Au2In2BiSb (R3m)

This crystal was built from Au2In2SnSb (R3m; itself made from AuIn2 by substitution) by replacing Sn by Bi.

Our DFT code relaxed the cell in r2SCAN, with our DFT code's soft PAW datasets, plane waves to 500 eV, Gaussian smearing of 0.1 eV. A copy was also relaxed with PBEsol (our DFT code), the machine-learned potential SevenNet-l3i5 and r2SCAN-L (VASP).

Computing times, on virtual CPUs of a shared Intel Xeon server
Method | k-points | One run
r2SCAN (our DFT code) | 9×9×9 | 3.4 min on 2 CPUs
PBEsol (our DFT code) | 9×9×9 | 4.4 min on 1 CPU
SCAN (VASP) | 9×9×9 | not given
r2SCAN-L (VASP) | 9×9×9 | not given
HSE06 (our DFT code) | 7×7×7 | 3.7 min on 8 CPUs
SevenNet-l3i5 | n/a | under 1 s on 1 CPU
One run is the wall time to compute the 6-atom cell from scratch, at fixed geometry with those k-points, plus any analysis of its bands, orbitals and charges, which differs between methods.

r2SCAN-L is an orbital-free form of r2SCAN, which takes the density's Laplacian in place of the kinetic energy density. The density of states is a broadened average over interpolated bands, and can be 20% or more from the value at the Fermi level itself.

The crystal is trigonal, R3m (No. 160, hexagonal axes), with a = 4.621 Å, c = 25.149 Å. Its sites are In 3a (0, 0, 0.1253), 3a (0, 0, 0.8753); Bi 3a (0, 0, 0.3850); Sb 3a (0, 0, 0.6180); Au 3a (0, 0, 0.9927), 3a (0, 0, 0.5037).

Formation energy (eV/atom): r2SCAN gives −0.098, PBEsol gives −0.103, SevenNet-l3i5 gives −0.118
Volume per atom (Å³): r2SCAN gives 25.84, PBEsol gives 25.24, SevenNet-l3i5 gives 26.69, r2SCAN-L gives 26.44
Bulk modulus (GPa): PBEsol gives 74, SevenNet-l3i5 gives 68
Density of states at E_F (states/eV per atom): r2SCAN gives 0.37, PBEsol gives 0.40, r2SCAN-L gives 0.38
Shear modulus (GPa): PBEsol gives 13, SevenNet-l3i5 gives 5
Debye temperature from elasticity (K): PBEsol gives 126, SevenNet-l3i5 gives 81
Highest phonon at Γ (cm⁻¹): r2SCAN gives 125, PBEsol gives 127, SevenNet-l3i5 gives 119

It has no band gap in r2SCAN. It has none in HSE06 either.

At 0 K, r2SCAN finds no imaginary vibration at the zone centre.